Relaxed structures: TaNbAs2

In TaNbAs2, every As atom was replaced by Si or P. Each began in the structure of TaNbAs2, and the atoms and the lattice relaxed within its symmetry.

TaNbAs2 (R-3m), unstable to distortion according to a learned potential, relaxed in PBEsol (GPAW):
{"group": "R-3m", "cell": {"a": 3.661, "c": 18.304}, "sites": [["As", "6c", 0, 0, 0.2494], ["Nb", "3a", 0, 0, 0], ["Ta", "3b", 0, 0, 0.5]]}

TaNbP2 (R-3m), unstable to distortion according to a learned potential, relaxed in r2SCAN (VASP):
{"group": "R-3m", "cell": {"a": 3.569, "c": 17.577}, "sites": [["Nb", "3a", 0, 0, 0], ["P", "6c", 0, 0, 0.249], ["Ta", "3b", 0, 0, 0.5]]}

TaNbP2 (R-3m), unstable to distortion according to a learned potential, relaxed in PBEsol (GPAW):
{"group": "R-3m", "cell": {"a": 3.542, "c": 17.475}, "sites": [["Nb", "3a", 0, 0, 0], ["P", "6c", 0, 0, 0.2494], ["Ta", "3b", 0, 0, 0.5]]}

TaNbP2 (R-3m), held on the lattice of TaNbAs2, relaxed in r2SCAN (VASP):
{"group": "R-3m", "cell": {"a": 3.702, "c": 18.314}, "sites": [["Nb", "3a", 0, 0, 0], ["P", "6c", 0, 0, 0.2483], ["Ta", "3b", 0, 0, 0.5]]}

TaNbP2 (R-3m), held on the lattice of TaNbAs2, relaxed in PBEsol (GPAW):
{"group": "R-3m", "cell": {"a": 3.661, "c": 18.304}, "sites": [["Nb", "3a", 0, 0, 0], ["P", "6c", 0, 0, 0.2488], ["Ta", "3b", 0, 0, 0.5]]}
